Computed properties of BaTeO4 (F-43m)

This crystal was built from BaSO4 (F-43m) by replacing S by Te.

How was it computed?
The geometry is from PBEsol (Quantum ESPRESSO, 80 Ry cutoff) under symmetry constraints. Single-point runs followed with the hybrid PBE0@PBE (GPAW). Values from the machine-learned potential MACE-MPA-0 follow a separate relaxation.

Computing times, on virtual CPUs of a shared server
Method | k-points | One run
PBEsol (Quantum ESPRESSO) | 6×6×6 | 2.8 min on 1 CPU
r2SCAN (VASP) | 6×6×6 | not given
PBE0@PBE (GPAW) | 3×3×3 | not given
MACE-MPA-0 | n/a | under 1 s on 1 CPU
One run is the wall time to compute the 6-atom cell from scratch, at fixed geometry with those k-points, plus any analysis of its bands, orbitals and charges, which differs between methods.

A machine-learned potential finds that this structure, once disturbed, distorts and gains at least 281 meV per atom. Spin-orbit coupling is left out of the properties listed below, though the crystal holds Te.

Where are the atoms?
The crystal is cubic (F-43m). Its primitive cell in JSON:
{"lattice_angstrom": [[0.0, 3.9719, 3.9719], [3.9719, 0.0, 3.9719], [3.9719, 3.9719, 0.0]], "species": ["O", "O", "O", "O", "Te", "Ba"], "fractional": [[0.8668, 0.3997, 0.8668], [0.8668, 0.8668, 0.3997], [0.3997, 0.8668, 0.8668], [0.8668, 0.8668, 0.8668], [0.0, 0.0, 0.0], [0.5, 0.5, 0.5]]}

What is known of its stability?
At 0 K, PBEsol finds it unstable, with imaginary vibration at the zone centre (down to 200i cm⁻¹).

What does the calculation predict?
Method | Band gap (eV) | Formation energy (eV/atom) | Volume per atom (Å³) | Highest TO phonon at Γ (cm⁻¹)
PBEsol | 2.12 | −1.301 | 20.89 | 800
PBE0@PBE | 4.54 | n/a | n/a | n/a
MACE-MPA-0 | n/a | −1.529 | 21.77 | 790

In PBEsol the gap is nearly direct; the valence edge is mainly O p.